Crystal record: InCuSnS3 (Ama2)

This crystal was built from YCuSnS3 (Ama2) by replacing Y by In.

Structure relaxed by r2SCAN in the program VASP. Also run on that structure: the hybrid HSE06 (VASP). Relaxed separately: PBEsol (GPAW) and the machine-learned potential MACE-MPA-0.

Computing times, on virtual CPUs of a shared Intel Xeon server
Method | k-points | One run
r2SCAN (VASP) | 3×7×7 | not given
PBEsol (GPAW) | 3×7×7 | 3.1 min on 4 CPUs
LAK (VASP) | 3×7×7 | not given
HSE06 (VASP) | 2×4×4 | not given
MACE-MPA-0 | n/a | under 1 s on 1 CPU
One run is the wall time to compute the 12-atom cell from scratch, at fixed geometry with those k-points, plus any analysis of its bands, orbitals and charges, which differs between methods.

The formation energy's elemental references include the S8 molecule. Optical values are for the mean permittivity over polarisations, from direct transitions, broadened by 0.1 eV or more, and lack excitons, local fields and phonons. They have a k-mesh of their own (4×10×10), which can leave them a few per cent off. For HSE06 they come from the transitions of r2SCAN, all moved by the difference between the direct gaps, which can jump by a few tenths of an eV where that gap changes its k-point or its bands. The onset of absorption is not the band gap. In tests on known crystals, it was typically 23% too low in PBEsol and 8% too low in r2SCAN, but 9% too high with the hybrid HSE06. In tests on transparent crystals, the index at 589 nm was typically 11% too high in PBEsol and 6% too high in r2SCAN, and 3 or 4% off with the hybrid HSE06. In tests on known crystals, the index and extinction at 193 nm were typically 0.1 off, and at times 0.6. A method whose gap is too narrow can find absorption in a crystal that is really transparent at that wavelength.

data_InCuSnS3
_symmetry_space_group_name_H-M 'Ama2'
_symmetry_Int_Tables_number 40
_cell_length_a 10.409
_cell_length_b 12.274
_cell_length_c 3.925
_cell_angle_alpha 90
_cell_angle_beta 90
_cell_angle_gamma 90
loop_
_atom_site_label
_atom_site_fract_x
_atom_site_fract_y
_atom_site_fract_z
S1 0.25 0.4237 0.4774
S2 0.0585 0.1342 0.5253
Cu1 0.25 0.0495 0.4284
In1 0 0 0.0096
Sn1 0.25 0.2481 0.855

In has 6 S at 2.59 to 2.77 Å.

At 0 K, MACE-MPA-0 finds almost no stiffness against one strain.

Property | r2SCAN | HSE06 | PBEsol | MACE-MPA-0
Band gap (eV) | 0.95 | 1.52 | 0.53 | n/a
Formation energy (eV/atom) | −0.469 | n/a | −0.413 | −0.360
Volume per atom (Å³) | 20.90 | n/a | 19.84 | 21.43
Onset of strong absorption (10 per μm), in eV | 1.67 | 2.15 | 1.38 | n/a
Reflectance at 589 nm (%) | 36.9 | 35.9 | 43.2 | n/a
Refractive index at 589 nm | 3.57 | 3.94 | 4.17 | n/a
Extinction coefficient at 193 nm | 2.19 | 1.81 | 2.23 | n/a
Harmonic-mean electron mass (m_e) | n/a | n/a | 0.322 | n/a
Harmonic-mean hole mass (m_e) | n/a | n/a | 1.10 | n/a

In r2SCAN the valence edge is mainly Cu d and S p.